Crystal record: Ta5Au (C2/m)

Ta5Au was derived from V5Pt (C2/m) by replacing V by Nb, then replacing Pt by Au, then replacing Nb by Ta.

We optimised the atoms and lattice with plane-wave r2SCAN in our DFT code, keeping the symmetry. We then ran the hybrid HSE06 (our DFT code) on the result. For comparison we relaxed it with PBEsol (our DFT code) and the machine-learned potential PET-MAD-S 1.6.

Computing times, on virtual CPUs of a shared AMD EPYC server
Method | k-points | One run
r2SCAN (our DFT code) | 12×12×7 | 2 min on 2 CPUs
r2SCAN (VASP) | 12×12×7 | not given
PBEsol (our DFT code) | 12×12×7 | 82 s on 1 CPU
r2SCAN+SOC (our DFT code) | 12×12×7 | 2.4 min on 6 CPUs
HSE06 (our DFT code) | 10×10×6 | 2.8 min on 8 CPUs
PET-MAD-S 1.6 | n/a | under 1 s on 1 CPU
One run is the wall time to compute the 6-atom cell from scratch, at fixed geometry with those k-points, plus any analysis of its bands, orbitals and charges, which differs between methods.

HSE06 tends to make a metal's bands too wide and its moments too large, so a GGA is often nearer to measurement. The density of states is a broadened average over interpolated bands, and can be 20% or more from the value at the Fermi level itself.

data_Ta5Au
_symmetry_space_group_name_H-M 'C2/m'
_symmetry_Int_Tables_number 12
_cell_length_a 10.26
_cell_length_b 3.468
_cell_length_c 6.352
_cell_angle_alpha 90
_cell_angle_beta 108.64
_cell_angle_gamma 90
loop_
_atom_site_label
_atom_site_fract_x
_atom_site_fract_y
_atom_site_fract_z
Ta1 0 0 0
Ta2 0.6691 0 0.329
Ta3 0.334 0 0.1628
Au1 0 0 0.5

Property | r2SCAN | HSE06 | PBEsol | PET-MAD-S 1.6
Formation energy (eV/atom) | −0.052 | n/a | −0.054 | −0.056
Volume per atom (Å³) | 17.85 | n/a | 17.52 | 17.84
Bulk modulus (GPa) | n/a | n/a | n/a | 167
Density of states at E_F (states/eV per atom) | 0.75 | 0.59 | 0.80 | n/a
Highest phonon at Γ (cm⁻¹) | n/a | n/a | 181 | 177

It has no band gap in r2SCAN, and the states at the Fermi level are mainly Ta d. It has none in HSE06 either.

At 0 K, PBEsol finds no imaginary vibration at the zone centre.